Tetragonal Sr4BaTe5 from first principles

This crystal was modelled from Sr4CaTe5 (I4/mmm) by replacing Ca by Ba.

How was it computed?
The geometry is from r2SCAN (our DFT code, 500 eV cutoff) under symmetry constraints. Single-point runs followed with the hybrid HSE06 (our DFT code).

Computing times, on virtual CPUs of a shared AMD EPYC server
Method | k-points | One run
r2SCAN (our DFT code) | 5×5×5 | 83 s on 1 CPU
r2SCAN+rVV10 (our DFT code) | 5×5×5 | 46 s on 1 CPU
mTASK (VASP) | 5×5×5 | not given
HSE06 (our DFT code) | 3×3×3 | 41 s on 2 CPUs
DD-RSH-CAM (VASP) | 3×3×3 | not given
One run is the wall time to compute the 10-atom cell from scratch, at fixed geometry with those k-points, plus any analysis of its bands, orbitals and charges, which differs between methods. One run of DD-RSH-CAM (VASP) leaves out the run for its permittivity.

Spin-orbit coupling is left out of the properties listed below, though the crystal holds Te. For the thermal conductivity, force constants were fitted to randomly displaced supercells, with k-meshes of their own, for the phonons' Boltzmann equation with three-phonon, four-phonon and isotope scattering. The crystal is perfect, ordered and at its 0 K volume, and conduction and scattering by electrons are left out. With r2SCAN or PBEsol, half of about 90 measured crystals came within a fifth and nine in ten within a factor of 2, not counting the softest and most anharmonic, for which no value is given. Heat that tunnels between modes is added, by Wigner's formula. A random alloy can conduct several times less than an ordered one, and tens of times less if its masses differ widely. A learned potential lacks long-range dipole forces, and is typically 10 to 25% from DFT.

Where are the atoms?
The crystal is tetragonal (I4/mmm). Its primitive cell in POSCAR format:
Sr4BaTe5
1.0
0 -4.8023 0
-4.8023 0 0
2.4012 -2.4012 -16.9389
Ba Sr Te
1 4 5
Direct
0 0 0
0.201 0.799 0.598
0.799 0.201 0.402
0.3984 0.6016 0.2031
0.6016 0.3984 0.7969
0.5 0.5 0
0.1027 0.8973 0.7946
0.8973 0.1027 0.2054
0.2996 0.7004 0.4007
0.7004 0.2996 0.5993

What does the calculation predict?
Property | Method and value
Band gap (eV) | r2SCAN gives 2.06, HSE06 gives 2.39
Formation energy (eV/atom) | r2SCAN gives −2.048
Volume per atom (Å³) | r2SCAN gives 39.07
Mean lattice thermal conductivity at 300 K (W/(m K)) | r2SCAN gives 6.20

In r2SCAN the gap is nearly direct; the valence edge is mainly Te p; the conduction edge is mainly Ba d and Sr d. mTASK in the program VASP disagrees on the band gap, giving 3.40 eV. The hybrid DD-RSH-CAM in the program VASP disagrees on the band gap, giving 3.08 eV.

What is known of its stability?
At 0 K, r2SCAN finds no imaginary vibration at the zone centre.